Relaxed structures: BeTe

In BeTe, every Be atom was replaced by Mg or Cd. Each began in the structure of BeTe, and the atoms and the lattice relaxed within its symmetry.

BeTe (P63mc), relaxed in PBE (VASP):
{"group": "P6_3mc", "cell": {"a": 3.994, "c": 6.591}, "sites": [["Be", "2b", "1/3", "2/3", 0.0007], ["Te", "2b", "1/3", "2/3", 0.3743]]}

BeTe (P63mc), relaxed in AM05 (ABINIT):
{"group": "P6_3mc", "cell": {"a": 3.96, "c": 6.532}, "sites": [["Be", "2b", "1/3", "2/3", 0.0006], ["Te", "2b", "1/3", "2/3", 0.3744]]}
